Tetragonal Sr5SSe4 from first principles

The starting structure is a calculated one from the Alexandria database (agm006090382).

How was it computed?
The geometry is from HSE06 (our DFT code, 420 eV cutoff) under symmetry constraints. Values from r2SCAN (our DFT code), r2SCAN+SOC (our DFT code) and the machine-learned potential PET-OMat-S follow a separate relaxation.

Computing times, on virtual CPUs of a shared AMD EPYC server
Method | k-points | One run
HSE06 (our DFT code) | 6×6×6 | 48 s on 8 CPUs
r2SCAN (our DFT code) | 6×6×6 | 61 s on 1 CPU
rMS-RPBEl (VASP) | 6×6×6 | not given
r2SCAN+SOC (our DFT code) | 6×6×6 | 93 s on 2 CPUs
HISS (our DFT code) | 4×4×4 | 56 s on 4 CPUs
PET-OMat-S | n/a | under 1 s on 1 CPU
One run is the wall time to compute the 10-atom cell from scratch, at fixed geometry with those k-points, plus any analysis of its bands, orbitals and charges, which differs between methods. Semilocal runs correct the energies, forces and stresses of HISS (our DFT code) for a coarse k-mesh, and a single run's time leaves them out.

The formation energy's elemental references include the S8 molecule.

Where are the atoms?
data_Sr5SSe4
_symmetry_space_group_name_H-M 'I4/mmm'
_symmetry_Int_Tables_number 139
_cell_length_a 4.404
_cell_length_b 4.404
_cell_length_c 31.112
_cell_angle_alpha 90
_cell_angle_beta 90
_cell_angle_gamma 90
loop_
_atom_site_label
_atom_site_fract_x
_atom_site_fract_y
_atom_site_fract_z
S1 0 0 0.5
Se1 0 0 0.0991
Se2 0 0 0.3008
Sr1 0 0 0
Sr2 0 0 0.1998
Sr3 0 0 0.4024

What does the calculation predict?
Property | HSE06 | r2SCAN | r2SCAN+SOC | PET-OMat-S
Band gap (eV) | 3.12 | 2.68 | 2.55 | n/a
Formation energy (eV/atom) | −2.271 | −2.395 | −2.394 | −2.076
Volume per atom (Å³) | 30.17 | 30.22 | 30.22 | 30.62
Bulk modulus (GPa) | n/a | n/a | n/a | 41
Harmonic-mean hole mass (m_e) | n/a | 0.49 | 0.48 | n/a
Shear modulus (GPa) | n/a | n/a | n/a | 28

What is known of its stability?
At 0 K, PBEsol in our DFT code finds no imaginary vibration at the zone centre.